Crystal record: CrFeP2O8 (P21/m)

The starting structure is Materials Project mp-861612.

VASP relaxed the atoms and the lattice in PBE+U, with PBE PAW potentials (O, P, Cr_pv, Fe_pv), a 520 eV cutoff, Gaussian smearing of 0.05 eV, U = 3.7 eV on Cr d, U = 5.3 eV on Fe d and 5×4×2 k-points along the computed cell's own vectors. r2SCAN was run once at that geometry, with no U, from the same starting spins. Its potential for Cr has the 3p shell in the core. The spins are collinear and spin–orbit coupling is left out, so no moment has an orbital part. An atom's moment is the part within a sphere round it, so the atoms' moments needn't add up to the cell's. In a test, such moments on V to Ni lay typically 0.2 to 0.4 μB from measured ordered moments. In a test, a search of spin orders like the one below ended with antiparallel spins for three in four known antiferromagnets, and with parallel ones for seven in eight ferromagnets.

Computing times, on virtual CPUs of a shared server
Method | k-points | Work | Runs | Total CPU time
PBE+U (VASP) | 5×4×2 | 1 cell of 24 atoms, relaxed | 6 | 1.7 h
r2SCAN (VASP) | 5×4×2 | 1 cell of 24 atoms, fixed geometry | 1 | 42 min
A total includes any relaxation, mostly from another method's geometry, and further runs for band edges, spin states, other properties or references, whose cells and meshes can differ.

The PBE+U formation energy is against the pure elements, each relaxed by the same method but with no U on Cr or Fe. It includes the fitted corrections of Wang et al. (2021) that the Materials Project uses: −0.687 eV for each O, −1.999 eV for each Cr and −2.256 eV for each Fe. In a test on known compounds, such values lay typically 0.05 eV per atom from measured enthalpies, and over 0.18 in one case of ten. It doesn't show whether the crystal is stable against other compounds.

The crystal is monoclinic (P21/m). Its 24-atom cell in POSCAR format:
CrFeP2O8
1.0
4.8257 0 -0.0084
0 5.8121 0
-0.1934 0 9.9321
O P Cr Fe
16 4 2 2
Direct
0.3255 0.75 0.9402
0.2931 0.25 0.8833
0.7512 0.043 0.8345
0.7512 0.457 0.8345
0.2512 0.955 0.6705
0.2512 0.545 0.6705
0.7847 0.75 0.6173
0.8459 0.25 0.5555
0.1541 0.75 0.4445
0.2153 0.25 0.3826
0.7488 0.045 0.3295
0.7488 0.455 0.3295
0.2488 0.543 0.1655
0.2488 0.957 0.1655
0.7069 0.75 0.1167
0.6745 0.25 0.0598
0.6057 0.25 0.9096
0.0952 0.75 0.5948
0.9048 0.25 0.4052
0.3943 0.75 0.0904
0.5429 0.75 0.7736
0.4571 0.25 0.2264
0.0461 0.25 0.7287
0.9539 0.75 0.2713

Spin moments in μB, in the same order of atoms:
PBE+U: 0.01 0.10 0.07 0.07 0.09 0.09 0.00 0.09 0.09 0.00 0.09 0.09 0.07 0.07 0.10 0.01 0.00 0.01 0.01 0.00 −2.90 −2.90 4.34 4.34
r2SCAN: 0.00 0.13 0.08 0.08 0.10 0.10 −0.01 0.12 0.12 −0.01 0.10 0.10 0.08 0.08 0.13 0.00 0.00 0.00 0.00 0.00 −2.82 −2.82 4.16 4.16

Property | Method and value
Net spin moment of the 24-atom cell | PBE+U gives 4.00 μB, r2SCAN gives 4.00 μB
Formation energy | PBE+U gives −2.447 eV/atom
Volume | PBE+U gives 11.61 Å³ per atom

In PBE+U the state given has antiparallel spins that don't cancel, and a gap at the computed k-points. Its spins started with sizes of 4 μB on Cr and 5 μB on Fe. The crystal was first relaxed from a start with parallel spins, and two other patterns of signs were then tried at that geometry. The lower lay 17 meV per atom of Cr or Fe below the first state, so it was relaxed in its turn and is the one given. The first had parallel spins, with a net moment of 16.00 μB for this cell. An order that wasn't tried may lie lower. The relaxation kept the symmetry of the atoms and their starting spins. Any distortions of under 0.02 Å were then averaged out.